Relaxed structures: Ir2Pd

The amount of In in strained Ir2Pd was varied, by putting it in place of one Pd atom in cells of 27 and 15 atoms. In each cell the atoms and the lattice normal to the strained plane relaxed.

In substituting for Pd in Ir2Pd (I4/mmm), under -0.8% of biaxial strain in the (001) plane, 11.1% In, relaxed in PBEsol (VASP):
{"group": "I4/mmm", "cell": {"a": 8.096, "c": 11.785}, "sites": [["In", "2a", 0, 0, 0], ["Ir", "4e", 0, 0, 0.3287], ["Ir", "16m", 0.1665, 0.1665, 0.1746], ["Ir", "16n", 0, 0.3345, 0.3285], ["Pd", "8h", 0.1671, 0.1671, 0.5], ["Pd", "8i", 0, 0.333, 0]]}

In substituting for Pd in Ir2Pd (I4/mmm), under -0.8% of biaxial strain in the (001) plane, 20% In, relaxed in PBEsol (VASP):
{"group": "I4/m", "cell": {"a": 6.034, "c": 11.874}, "sites": [["In", "2b", 0, 0, 0.5], ["Ir", "4e", 0, 0, 0.1725], ["Ir", "16i", 0.1016, 0.3011, 0.3263], ["Pd", "8h", 0.0986, 0.2997, 0]]}
